Relaxed structures: NbWS4

Sheets with different numbers of (100) layers were taken from layered NbWS4, stacked as in the bulk. Indices refer to the conventional cell of the ordered crystal (Cm). On the hexagonal axes of the simpler crystal in which Nb and W aren't told apart, (100) is of the type {0001}. Each sheet stands free in vacuum, and its atoms and in-plane lattice relaxed.

NbWS4 (Cm), relaxed in r2SCAN+D3(BJ) (VASP):
{"group": "Cm", "cell": {"a": 12.216, "b": 3.255, "c": 5.65, "beta": 98.97}, "sites": [["Nb", "2a", 0.4991, 0, 0.494], ["S", "2a", 0.1253, 0.5, 0.8807], ["S", "2a", 0.1285, 0, 0.3718], ["S", "2a", 0.3693, 0.5, 0.2844], ["S", "2a", 0.3726, 0, 0.7956], ["W", "2a", 0.4991, 0.5, 0.0048]]}

A sheet of NbWS4 (Cm), 1 layer, relaxed in r2SCAN+D3(BJ) (VASP):
6
Lattice="5.664 0 0 0 3.2626 0 0 0 16.1572" pbc="T T F"
S 3.805 0 6.515
S 0.913 1.631 6.553
W 5.636 0 8.078
Nb 2.864 1.631 8.078
S 3.805 0 9.64
S 0.913 1.631 9.603

A sheet of NbWS4 (Cm), 2 layers, relaxed in r2SCAN+D3(BJ) (VASP):
12
Lattice="5.658 0 0 0 3.2586 0 0 0 22.1694" pbc="T T F"
S 3.805 0 6.49
S 0.914 1.629 6.529
W 5.634 0 8.059
Nb 2.862 1.629 8.055
S 3.802 0 9.615
S 0.917 1.629 9.58
S 5.616 0 12.588
S 2.842 1.629 12.552
Nb 1.904 0 14.112
W 4.673 1.629 14.108
S 5.612 0 15.638
S 2.845 1.629 15.679
